Relaxed structures: PbGe8Si3

Hydrostatic pressure was applied to PbGe8Si3. The atoms and the lattice relaxed at each pressure.

PbGe8Si3 (P3m1), relaxed in PBEsol (our DFT code):
{"group": "P3m1", "cell": {"a": 4.005, "c": 20.119}, "sites": [["Ge", "1b", "1/3", "2/3", 0.3255], ["Ge", "1b", "1/3", "2/3", 0.6478], ["Ge", "1b", "1/3", "2/3", 0.8476], ["Ge", "1b", "1/3", "2/3", 0.9702], ["Ge", "1c", "2/3", "1/3", 0.0123], ["Ge", "1c", "2/3", "1/3", 0.3664], ["Ge", "1c", "2/3", "1/3", 0.4899], ["Ge", "1c", "2/3", "1/3", 0.8061], ["Pb", "1b", "1/3", "2/3", 0.1901], ["Si", "1b", "1/3", "2/3", 0.5276], ["Si", "1c", "2/3", "1/3", 0.1304], ["Si", "1c", "2/3", "1/3", 0.686]]}

PbGe8Si3 (P3m1), relaxed in LDA (VASP):
{"group": "P3m1", "cell": {"a": 3.995, "c": 20.077}, "sites": [["Ge", "1b", "1/3", "2/3", 0.326], ["Ge", "1b", "1/3", "2/3", 0.6479], ["Ge", "1b", "1/3", "2/3", 0.8474], ["Ge", "1b", "1/3", "2/3", 0.9698], ["Ge", "1c", "2/3", "1/3", 0.0118], ["Ge", "1c", "2/3", "1/3", 0.3666], ["Ge", "1c", "2/3", "1/3", 0.49], ["Ge", "1c", "2/3", "1/3", 0.8061], ["Pb", "1b", "1/3", "2/3", 0.1907], ["Si", "1b", "1/3", "2/3", 0.5278], ["Si", "1c", "2/3", "1/3", 0.1299], ["Si", "1c", "2/3", "1/3", 0.686]]}

PbGe8Si3 (P3m1), relaxed in vdW-DF2 (VASP):
{"group": "P3m1", "cell": {"a": 4.188, "c": 21.027}, "sites": [["Ge", "1b", "1/3", "2/3", 0.3258], ["Ge", "1b", "1/3", "2/3", 0.6481], ["Ge", "1b", "1/3", "2/3", 0.8471], ["Ge", "1b", "1/3", "2/3", 0.9701], ["Ge", "1c", "2/3", "1/3", 0.0124], ["Ge", "1c", "2/3", "1/3", 0.3669], ["Ge", "1c", "2/3", "1/3", 0.4912], ["Ge", "1c", "2/3", "1/3", 0.8055], ["Pb", "1b", "1/3", "2/3", 0.1883], ["Si", "1b", "1/3", "2/3", 0.5287], ["Si", "1c", "2/3", "1/3", 0.1296], ["Si", "1c", "2/3", "1/3", 0.6863]]}

PbGe8Si3 (P3m1), relaxed in MS2 (GPAW):
{"group": "P3m1", "cell": {"a": 4.02, "c": 19.969}, "sites": [["Ge", "1b", "1/3", "2/3", 0.3234], ["Ge", "1b", "1/3", "2/3", 0.6477], ["Ge", "1b", "1/3", "2/3", 0.8487], ["Ge", "1b", "1/3", "2/3", 0.9722], ["Ge", "1c", "2/3", "1/3", 0.0134], ["Ge", "1c", "2/3", "1/3", 0.364], ["Ge", "1c", "2/3", "1/3", 0.4881], ["Ge", "1c", "2/3", "1/3", 0.8073], ["Pb", "1b", "1/3", "2/3", 0.1889], ["Si", "1b", "1/3", "2/3", 0.5263], ["Si", "1c", "2/3", "1/3", 0.1336], ["Si", "1c", "2/3", "1/3", 0.6863]]}

PbGe8Si3 (P3m1), at 1 GPa, relaxed in r2SCAN (our DFT code):
{"group": "P3m1", "cell": {"a": 4.003, "c": 19.92}, "sites": [["Ge", "1b", "1/3", "2/3", 0.3239], ["Ge", "1b", "1/3", "2/3", 0.6477], ["Ge", "1b", "1/3", "2/3", 0.8486], ["Ge", "1b", "1/3", "2/3", 0.9719], ["Ge", "1c", "2/3", "1/3", 0.0133], ["Ge", "1c", "2/3", "1/3", 0.3645], ["Ge", "1c", "2/3", "1/3", 0.4885], ["Ge", "1c", "2/3", "1/3", 0.8071], ["Pb", "1b", "1/3", "2/3", 0.1885], ["Si", "1b", "1/3", "2/3", 0.5265], ["Si", "1c", "2/3", "1/3", 0.1331], ["Si", "1c", "2/3", "1/3", 0.6864]]}

PbGe8Si3 (P3m1), at 1 GPa, relaxed in PBEsol (our DFT code):
{"group": "P3m1", "cell": {"a": 3.985, "c": 20.006}, "sites": [["Ge", "1b", "1/3", "2/3", 0.3254], ["Ge", "1b", "1/3", "2/3", 0.6475], ["Ge", "1b", "1/3", "2/3", 0.8479], ["Ge", "1b", "1/3", "2/3", 0.9705], ["Ge", "1c", "2/3", "1/3", 0.0125], ["Ge", "1c", "2/3", "1/3", 0.3662], ["Ge", "1c", "2/3", "1/3", 0.4897], ["Ge", "1c", "2/3", "1/3", 0.8061], ["Pb", "1b", "1/3", "2/3", 0.1902], ["Si", "1b", "1/3", "2/3", 0.5274], ["Si", "1c", "2/3", "1/3", 0.1309], ["Si", "1c", "2/3", "1/3", 0.6858]]}

PbGe8Si3 (P3m1), at 1 GPa, relaxed in LDA (VASP):
{"group": "P3m1", "cell": {"a": 3.975, "c": 19.963}, "sites": [["Ge", "1b", "1/3", "2/3", 0.3258], ["Ge", "1b", "1/3", "2/3", 0.6476], ["Ge", "1b", "1/3", "2/3", 0.8476], ["Ge", "1b", "1/3", "2/3", 0.9701], ["Ge", "1c", "2/3", "1/3", 0.012], ["Ge", "1c", "2/3", "1/3", 0.3665], ["Ge", "1c", "2/3", "1/3", 0.4899], ["Ge", "1c", "2/3", "1/3", 0.806], ["Pb", "1b", "1/3", "2/3", 0.1908], ["Si", "1b", "1/3", "2/3", 0.5275], ["Si", "1c", "2/3", "1/3", 0.1303], ["Si", "1c", "2/3", "1/3", 0.6859]]}

PbGe8Si3 (P3m1), at 1 GPa, relaxed in MS2 (GPAW):
{"group": "P3m1", "cell": {"a": 4.002, "c": 19.886}, "sites": [["Ge", "1b", "1/3", "2/3", 0.3234], ["Ge", "1b", "1/3", "2/3", 0.6477], ["Ge", "1b", "1/3", "2/3", 0.8487], ["Ge", "1b", "1/3", "2/3", 0.9721], ["Ge", "1c", "2/3", "1/3", 0.0134], ["Ge", "1c", "2/3", "1/3", 0.364], ["Ge", "1c", "2/3", "1/3", 0.4881], ["Ge", "1c", "2/3", "1/3", 0.8073], ["Pb", "1b", "1/3", "2/3", 0.189], ["Si", "1b", "1/3", "2/3", 0.5262], ["Si", "1c", "2/3", "1/3", 0.1336], ["Si", "1c", "2/3", "1/3", 0.6863]]}

PbGe8Si3 (P3m1), at 2 GPa, relaxed in r2SCAN (our DFT code):
{"group": "P3m1", "cell": {"a": 3.985, "c": 19.836}, "sites": [["Ge", "1b", "1/3", "2/3", 0.3239], ["Ge", "1b", "1/3", "2/3", 0.6477], ["Ge", "1b", "1/3", "2/3", 0.8486], ["Ge", "1b", "1/3", "2/3", 0.9719], ["Ge", "1c", "2/3", "1/3", 0.0133], ["Ge", "1c", "2/3", "1/3", 0.3645], ["Ge", "1c", "2/3", "1/3", 0.4884], ["Ge", "1c", "2/3", "1/3", 0.8071], ["Pb", "1b", "1/3", "2/3", 0.1887], ["Si", "1b", "1/3", "2/3", 0.5265], ["Si", "1c", "2/3", "1/3", 0.1332], ["Si", "1c", "2/3", "1/3", 0.6863]]}

PbGe8Si3 (P3m1), at 2 GPa, relaxed in PBEsol (our DFT code):
{"group": "P3m1", "cell": {"a": 3.967, "c": 19.918}, "sites": [["Ge", "1b", "1/3", "2/3", 0.3254], ["Ge", "1b", "1/3", "2/3", 0.6475], ["Ge", "1b", "1/3", "2/3", 0.8479], ["Ge", "1b", "1/3", "2/3", 0.9705], ["Ge", "1c", "2/3", "1/3", 0.0125], ["Ge", "1c", "2/3", "1/3", 0.3662], ["Ge", "1c", "2/3", "1/3", 0.4897], ["Ge", "1c", "2/3", "1/3", 0.806], ["Pb", "1b", "1/3", "2/3", 0.1904], ["Si", "1b", "1/3", "2/3", 0.5273], ["Si", "1c", "2/3", "1/3", 0.1309], ["Si", "1c", "2/3", "1/3", 0.6858]]}

PbGe8Si3 (P3m1), at 2 GPa, relaxed in LDA (VASP):
{"group": "P3m1", "cell": {"a": 3.957, "c": 19.882}, "sites": [["Ge", "1b", "1/3", "2/3", 0.3258], ["Ge", "1b", "1/3", "2/3", 0.6476], ["Ge", "1b", "1/3", "2/3", 0.8477], ["Ge", "1b", "1/3", "2/3", 0.9702], ["Ge", "1c", "2/3", "1/3", 0.0121], ["Ge", "1c", "2/3", "1/3", 0.3665], ["Ge", "1c", "2/3", "1/3", 0.4898], ["Ge", "1c", "2/3", "1/3", 0.8059], ["Pb", "1b", "1/3", "2/3", 0.191], ["Si", "1b", "1/3", "2/3", 0.5274], ["Si", "1c", "2/3", "1/3", 0.1304], ["Si", "1c", "2/3", "1/3", 0.6858]]}

PbGe8Si3 (P3m1), at 2 GPa, relaxed in MS2 (GPAW):
{"group": "P3m1", "cell": {"a": 3.985, "c": 19.807}, "sites": [["Ge", "1b", "1/3", "2/3", 0.3234], ["Ge", "1b", "1/3", "2/3", 0.6477], ["Ge", "1b", "1/3", "2/3", 0.8487], ["Ge", "1b", "1/3", "2/3", 0.9721], ["Ge", "1c", "2/3", "1/3", 0.0134], ["Ge", "1c", "2/3", "1/3", 0.3641], ["Ge", "1c", "2/3", "1/3", 0.4881], ["Ge", "1c", "2/3", "1/3", 0.8073], ["Pb", "1b", "1/3", "2/3", 0.1892], ["Si", "1b", "1/3", "2/3", 0.5262], ["Si", "1c", "2/3", "1/3", 0.1336], ["Si", "1c", "2/3", "1/3", 0.6862]]}

PbGe8Si3 (P3m1), at 4 GPa, relaxed in r2SCAN (our DFT code):
{"group": "P3m1", "cell": {"a": 3.953, "c": 19.686}, "sites": [["Ge", "1b", "1/3", "2/3", 0.3239], ["Ge", "1b", "1/3", "2/3", 0.6477], ["Ge", "1b", "1/3", "2/3", 0.8486], ["Ge", "1b", "1/3", "2/3", 0.9718], ["Ge", "1c", "2/3", "1/3", 0.0133], ["Ge", "1c", "2/3", "1/3", 0.3645], ["Ge", "1c", "2/3", "1/3", 0.4885], ["Ge", "1c", "2/3", "1/3", 0.807], ["Pb", "1b", "1/3", "2/3", 0.1891], ["Si", "1b", "1/3", "2/3", 0.5264], ["Si", "1c", "2/3", "1/3", 0.1331], ["Si", "1c", "2/3", "1/3", 0.6862]]}

PbGe8Si3 (P3m1), at 4 GPa, relaxed in PBEsol (our DFT code):
{"group": "P3m1", "cell": {"a": 3.934, "c": 19.761}, "sites": [["Ge", "1b", "1/3", "2/3", 0.3254], ["Ge", "1b", "1/3", "2/3", 0.6475], ["Ge", "1b", "1/3", "2/3", 0.8478], ["Ge", "1b", "1/3", "2/3", 0.9704], ["Ge", "1c", "2/3", "1/3", 0.0125], ["Ge", "1c", "2/3", "1/3", 0.3663], ["Ge", "1c", "2/3", "1/3", 0.4896], ["Ge", "1c", "2/3", "1/3", 0.8059], ["Pb", "1b", "1/3", "2/3", 0.1908], ["Si", "1b", "1/3", "2/3", 0.5272], ["Si", "1c", "2/3", "1/3", 0.1309], ["Si", "1c", "2/3", "1/3", 0.6857]]}

PbGe8Si3 (P3m1), at 4 GPa, relaxed in LDA (VASP):
{"group": "P3m1", "cell": {"a": 3.926, "c": 19.73}, "sites": [["Ge", "1b", "1/3", "2/3", 0.3258], ["Ge", "1b", "1/3", "2/3", 0.6475], ["Ge", "1b", "1/3", "2/3", 0.8476], ["Ge", "1b", "1/3", "2/3", 0.9701], ["Ge", "1c", "2/3", "1/3", 0.0121], ["Ge", "1c", "2/3", "1/3", 0.3665], ["Ge", "1c", "2/3", "1/3", 0.4898], ["Ge", "1c", "2/3", "1/3", 0.8058], ["Pb", "1b", "1/3", "2/3", 0.1914], ["Si", "1b", "1/3", "2/3", 0.5273], ["Si", "1c", "2/3", "1/3", 0.1304], ["Si", "1c", "2/3", "1/3", 0.6856]]}

PbGe8Si3 (P3m1), at 4 GPa, relaxed in vdW-DF2 (VASP):
{"group": "P3m1", "cell": {"a": 4.075, "c": 20.568}, "sites": [["Ge", "1b", "1/3", "2/3", 0.3256], ["Ge", "1b", "1/3", "2/3", 0.6477], ["Ge", "1b", "1/3", "2/3", 0.8473], ["Ge", "1b", "1/3", "2/3", 0.9698], ["Ge", "1c", "2/3", "1/3", 0.0126], ["Ge", "1c", "2/3", "1/3", 0.3672], ["Ge", "1c", "2/3", "1/3", 0.4908], ["Ge", "1c", "2/3", "1/3", 0.8051], ["Pb", "1b", "1/3", "2/3", 0.1896], ["Si", "1b", "1/3", "2/3", 0.5285], ["Si", "1c", "2/3", "1/3", 0.1297], ["Si", "1c", "2/3", "1/3", 0.6859]]}

PbGe8Si3 (P3m1), at 4 GPa, relaxed in MS2 (GPAW):
{"group": "P3m1", "cell": {"a": 3.953, "c": 19.661}, "sites": [["Ge", "1b", "1/3", "2/3", 0.3235], ["Ge", "1b", "1/3", "2/3", 0.6476], ["Ge", "1b", "1/3", "2/3", 0.8487], ["Ge", "1b", "1/3", "2/3", 0.9721], ["Ge", "1c", "2/3", "1/3", 0.0134], ["Ge", "1c", "2/3", "1/3", 0.3641], ["Ge", "1c", "2/3", "1/3", 0.4881], ["Ge", "1c", "2/3", "1/3", 0.8073], ["Pb", "1b", "1/3", "2/3", 0.1896], ["Si", "1b", "1/3", "2/3", 0.5261], ["Si", "1c", "2/3", "1/3", 0.1336], ["Si", "1c", "2/3", "1/3", 0.6861]]}
